Lu2Rh2NiGe5 (Ibam)

The starting structure is that of Nd2Rh3Ge5 (C2/c), with the Rh on one of its sites replaced by Ni, and Nd replaced by Lu.

VASP relaxed the atoms and the lattice in PBE, with PBE PAW potentials (Ni_pv, Ge_d, Rh_pv, Lu_3), a 520 eV cutoff, Gaussian smearing of 0.1 eV and 5×5×5 k-points along the computed cell's own vectors. The spins are collinear and spin–orbit coupling is left out, so no moment has an orbital part. An atom's moment is the part within a sphere round it, so the atoms' moments needn't add up to the cell's.

Computing times, on virtual CPUs of a shared server
Method | k-points | Work | Runs | Total CPU time
PBE (VASP) | 5×5×5 | 1 cell of 20 atoms, relaxed | 4 | 5.7 h
A total includes any relaxation, mostly from another method's geometry, and further runs for band edges, spin states, other properties or references, whose cells and meshes can differ.

The PBE formation energy is against the pure elements, each relaxed by the same method, and has no fitted corrections. In a test on known compounds, such values lay typically 0.05 eV per atom from measured enthalpies, and over 0.18 in one case of ten. It doesn't show whether the crystal is stable against other compounds.

Net spin moment of the 20-atom cell: PBE gives 0.00 μB
Formation energy: PBE gives −0.662 eV/atom
Volume: PBE gives 17.33 Å³ per atom

In PBE the state given has no atom with a moment of 0.1 μB or more, and no gap or one of under 0.1 eV. Its spins started with sizes of 1.5 μB on Ni. The crystal was first relaxed from a start with parallel spins, and one other pattern of signs was then tried at that geometry. That ended with much the same moments as the first. An order that wasn't tried may lie lower. The relaxation kept the symmetry of the atoms and their starting spins. Any distortions of under 0.02 Å were then averaged out. The crystal started in the space group C2/c and ended in Ibam.

The crystal is orthorhombic, Ibam (No. 72), with a = 10.070 Å, b = 11.708 Å, c = 5.880 Å. These and the sites are of the conventional cell, and the computed one has 20 atoms.

Element | Site | Position | Spin moment in PBE (μB)
Ni | 4a | 0, 0, 1/4 | 0.00
Ge | 8j | 0.1612, 0.0885, 0 | 0.00
Ge | 8g | 0, 0.2146, 1/4 | 0.00
Ge | 4b | 0, 1/2, 1/4 | 0.00
Rh | 8j | 0.3898, 0.1448, 0 | 0.00
Lu | 8j | 0.2246, 0.3593, 0 | 0.00